Crystal record: Sr2ScMoO6 (C2/m)

This crystal was modelled from Ca2ScMoO6 (C2/m) by replacing Ca by Sr.

Structure relaxed by r2SCAN in our DFT code. Relaxed separately: the machine-learned potential SevenNet-l3i5.

Computing times, on virtual CPUs of a shared AMD EPYC server
Method | k-points | One run
r2SCAN (our DFT code) | 7×7×7 | 83 s on 1 CPU
OFR2 (VASP) | 7×7×7 | not given
r2SCAN+D3(BJ) (our DFT code) | 7×7×7 | 49 s on 1 CPU
HSE06 (our DFT code) | 7×7×7 | 78 s on 6 CPUs
SevenNet-l3i5 | n/a | under 1 s on 1 CPU
PBEsol+DMFT (w2dynamics) | 8×8×8 | not given
One run is the wall time to compute the 10-atom cell from scratch, at fixed geometry with those k-points, plus any analysis of its bands, orbitals and charges, which differs between methods. DMFT's k-points and times are for primitive cells, which can have fewer atoms, and one run covers its bands and all the iterations of its loop.

The density of states is a broadened average over interpolated bands, and can be 20% or more from the value at the Fermi level itself. A review of the runs doubts the band gap from HSE06 (our DFT code), as a missing or small moment may come from starting with too little spin, or none.

Formation energy (eV/atom): r2SCAN gives −3.100
Volume per atom (Å³): r2SCAN gives 12.84, SevenNet-l3i5 gives 13.38
Bulk modulus (GPa): SevenNet-l3i5 gives 143
Density of states at E_F (states/eV per atom): r2SCAN gives 0.35
Highest phonon at Γ (cm⁻¹): r2SCAN gives 808, SevenNet-l3i5 gives 778

It has no band gap in r2SCAN, and the states at the Fermi level are mainly Mo d and O p. It has none in HSE06 either. Dynamical mean-field theory (PBEsol+DMFT in w2dynamics; U = 3.7 eV and J = 0.53 eV on Mo d; a static U of 8 eV on O p) describes the paramagnet at 600 K. Such results depend on U and J, and some true Mott insulators stay metals. The paramagnet is a Fermi liquid. It has a mass enhancement of 1.6 and no large unscreened d moment.

At 0 K, r2SCAN finds no imaginary vibration at the zone centre, though PBEsol in our DFT code finds almost no stiffness against one strain.

The crystal is monoclinic, C2/m (No. 12), with a = 9.789 Å, b = 5.656 Å, c = 5.691 Å, β = 125.4°. Its sites are O 4i (0.258, 0, 0.205), 8j (0.028, 0.257, 0.287); Sr 4i (0.250, 0, 0.746); Sc 2a (0, 0, 0); Mo 2d (0, 1/2, 1/2).